Relaxed structures: KO4Cl

In KO4Cl at 4.5 GPa, every O atom was replaced by S or Se. Each began in the structure of KO4Cl, and the atoms and the lattice relaxed at 4.5 GPa within its symmetry.

KS4Cl (F-43m), at 4.5 GPa, relaxed in PBE (Quantum ESPRESSO):
{"group": "F-43m", "cell": {"a": 8.869}, "sites": [["Cl", "4b", 0, 0, 0.5], ["K", "4a", 0, 0, 0], ["S", "16e", 0.1507, 0.1507, 0.3493]]}

KSe4Cl (F-43m), at 4.5 GPa, relaxed in PBE (Quantum ESPRESSO):
{"group": "F-43m", "cell": {"a": 9.419}, "sites": [["Cl", "4b", 0, 0, 0.5], ["K", "4a", 0, 0, 0], ["Se", "16e", 0.1484, 0.1484, 0.3516]]}
